Relaxed structures: Ga3PAs2

In Ga3PAs2, every Ga atom was replaced by Al or In. Each began in the structure of Ga3PAs2, and the atoms and the lattice relaxed within its symmetry.

Ga3PAs2 (Imm2), relaxed in TPSS (VASP):
{"group": "Imm2", "cell": {"a": 3.984, "b": 11.951, "c": 5.632}, "sites": [["As", "4d", 0, 0.334, 0.2496], ["Ga", "2b", 0, 0.5, 0.9887], ["Ga", "4d", 0, 0.1621, 0.0058], ["P", "2a", 0, 0, 0.2506]]}

Ga3PAs2 (Imm2), relaxed in PBEsol+D3(BJ) (SIESTA):
{"group": "Imm2", "cell": {"a": 3.942, "b": 11.82, "c": 5.57}, "sites": [["As", "4d", 0, 0.334, 0.2494], ["Ga", "2b", 0, 0.5, 0.9883], ["Ga", "4d", 0, 0.1619, 0.0059], ["P", "2a", 0, 0, 0.2513]]}

Al3PAs2 (Imm2), relaxed in TPSS (VASP):
{"group": "Imm2", "cell": {"a": 3.984, "b": 11.95, "c": 5.632}, "sites": [["Al", "2b", 0, 0.5, 0.9888], ["Al", "4d", 0, 0.1623, 0.0056], ["As", "4d", 0, 0.3341, 0.2494], ["P", "2a", 0, 0, 0.251]]}

In3PAs2 (Imm2), relaxed in TPSS (VASP):
{"group": "Imm2", "cell": {"a": 4.307, "b": 12.926, "c": 6.091}, "sites": [["As", "4d", 0, 0.3339, 0.7508], ["In", "2b", 0, 0.5, 0.0097], ["In", "4d", 0, 0.1626, 0.995], ["P", "2a", 0, 0, 0.7487]]}

In3PAs2 (Imm2), relaxed in PBEsol+D3(BJ) (SIESTA):
{"group": "Imm2", "cell": {"a": 4.24, "b": 12.719, "c": 5.993}, "sites": [["As", "4d", 0, 0.3339, 0.2491], ["In", "2b", 0, 0.5, 0.99], ["In", "4d", 0, 0.1625, 0.005], ["P", "2a", 0, 0, 0.2518]]}

Al3PAs2 (Imm2), held on the lattice of Ga3PAs2, relaxed in r2SCAN (VASP):
{"group": "Imm2", "cell": {"a": 3.955, "b": 11.861, "c": 5.592}, "sites": [["Al", "2b", 0, 0.5, 0.9894], ["Al", "4d", 0, 0.1626, 0.0053], ["As", "4d", 0, 0.3341, 0.2495], ["P", "2a", 0, 0, 0.251]]}

Al3PAs2 (Imm2), held on the lattice of Ga3PAs2, relaxed in TPSS (VASP):
{"group": "Imm2", "cell": {"a": 3.984, "b": 11.95, "c": 5.632}, "sites": [["Al", "2b", 0, 0.5, 0.0112], ["Al", "4d", 0, 0.1623, 0.9944], ["As", "4d", 0, 0.3341, 0.7506], ["P", "2a", 0, 0, 0.7489]]}

Al3PAs2 (Imm2), held on the lattice of Ga3PAs2, relaxed in PBEsol+D3(BJ) (SIESTA):
{"group": "Imm2", "cell": {"a": 3.942, "b": 11.82, "c": 5.57}, "sites": [["Al", "2b", 0, 0.5, 0.9887], ["Al", "4d", 0, 0.1623, 0.0056], ["As", "4d", 0, 0.3341, 0.2493], ["P", "2a", 0, 0, 0.2515]]}
